Computed properties of DyLuPt2Bi2 (P-4m2)

This crystal was derived from YPtBi (F-43m) by replacing Y by Lu, then making a 1 + 1 superlattice of Lu and Dy (001) planes.

Method
Structure relaxed by PBE in the program VASP. Also run on that structure: r2SCAN (VASP). Relaxed separately: the machine-learned potential SevenNet-l3i5.

Computing times, on virtual CPUs of a shared server
Method | k-points | One run
PBE (VASP) | 8×8×6 | 7.9 min on 16 CPUs
r2SCAN (VASP) | 8×8×6 | 16 min on 8 CPUs
SevenNet-l3i5 | n/a | under 1 s on 1 CPU
One run is the wall time to compute the 6-atom cell from scratch, at fixed geometry with those k-points, plus any analysis of its bands, orbitals and charges, which differs between methods.

The density of states is a broadened average over interpolated bands, and can be 20% or more from the value at the Fermi level itself. PBE: The 4f electrons are frozen in the core as in Lu3+, so there are no 4f levels or moments; without U the 4f levels lie too near the Fermi level. r2SCAN: The 4f electrons are frozen in the core as in Lu3+, so there are no 4f levels or moments; without U the 4f levels lie too near the Fermi level. The spins were started parallel, and another order may lie lower.

Structure
The crystal is tetragonal (P-4m2). Its primitive cell in extended XYZ format, in Å:
6
Lattice="0 -4.7547 0 -4.7547 0 0 0 0 -6.7283" pbc="T T T"
Dy -2.377 -2.377 0
Lu 0 0 -3.364
Pt 0 -2.377 -4.98
Pt -2.377 0 -1.748
Bi 0 0 0
Bi -2.377 -2.377 -3.364

Stability
At 0 K, SevenNet-l3i5 finds no imaginary vibration in a supercell of 48 atoms.

Properties
Formation energy (eV/atom): PBE gives −0.982, SevenNet-l3i5 gives −1.022
Spin moment per atom (μB): PBE gives 0.79, r2SCAN gives 0.80
Volume per atom (Å³): PBE gives 25.35, SevenNet-l3i5 gives 25.16
Bulk modulus (GPa): SevenNet-l3i5 gives 88
Density of states within 0.4 eV of E_F (states/eV per atom): PBE gives 0.98, r2SCAN gives 0.50

It has no band gap in PBE, and the states at the Fermi level are mainly Dy f.